Relaxed structures: VNbSiN

Hydrostatic pressure was applied to VNbSiN. The atoms and the lattice relaxed at each pressure.

VNbSiN (R3m), unstable to distortion according to a learned potential, relaxed in PBEsol (VASP):
{"group": "R3m", "cell": {"a": 2.984, "c": 19.225}, "sites": [["N", "3a", 0, 0, 0.5078], ["Nb", "3a", 0, 0, 0.7738], ["Si", "3a", 0, 0, 0.9948], ["V", "3a", 0, 0, 0.2236]]}

VNbSiN (R3m), at 1.5 GPa, relaxed in r2SCAN (VASP):
{"group": "R3m", "cell": {"a": 2.977, "c": 19.453}, "sites": [["N", "3a", 0, 0, 0.4917], ["Nb", "3a", 0, 0, 0.2272], ["Si", "3a", 0, 0, 0.0054], ["V", "3a", 0, 0, 0.7757]]}

VNbSiN (R3m), at 3 GPa, relaxed in r2SCAN (VASP):
{"group": "R3m", "cell": {"a": 2.966, "c": 19.457}, "sites": [["N", "3a", 0, 0, 0.4917], ["Nb", "3a", 0, 0, 0.2274], ["Si", "3a", 0, 0, 0.0055], ["V", "3a", 0, 0, 0.7754]]}

VNbSiN (R3m), at 3 GPa, relaxed in PBEsol (VASP):
{"group": "R3m", "cell": {"a": 2.965, "c": 19.188}, "sites": [["N", "3a", 0, 0, 0.4922], ["Nb", "3a", 0, 0, 0.2265], ["Si", "3a", 0, 0, 0.0054], ["V", "3a", 0, 0, 0.776]]}

VNbSiN (R3m), at 4.5 GPa, relaxed in r2SCAN (VASP):
{"group": "R3m", "cell": {"a": 2.954, "c": 19.469}, "sites": [["N", "3a", 0, 0, 0.4917], ["Nb", "3a", 0, 0, 0.2276], ["Si", "3a", 0, 0, 0.0056], ["V", "3a", 0, 0, 0.7751]]}

VNbSiN (R3m), at 4.5 GPa, relaxed in PBEsol (VASP):
{"group": "R3m", "cell": {"a": 2.956, "c": 19.172}, "sites": [["N", "3a", 0, 0, 0.4922], ["Nb", "3a", 0, 0, 0.2266], ["Si", "3a", 0, 0, 0.0054], ["V", "3a", 0, 0, 0.7758]]}

VNbSiN (R3m), at 6 GPa, relaxed in r2SCAN (VASP):
{"group": "R3m", "cell": {"a": 2.94, "c": 19.494}, "sites": [["N", "3a", 0, 0, 0.4918], ["Nb", "3a", 0, 0, 0.2279], ["Si", "3a", 0, 0, 0.0056], ["V", "3a", 0, 0, 0.7747]]}

VNbSiN (R3m), at 6 GPa, relaxed in PBEsol (VASP):
{"group": "R3m", "cell": {"a": 2.947, "c": 19.161}, "sites": [["N", "3a", 0, 0, 0.5078], ["Nb", "3a", 0, 0, 0.7732], ["Si", "3a", 0, 0, 0.9945], ["V", "3a", 0, 0, 0.2244]]}
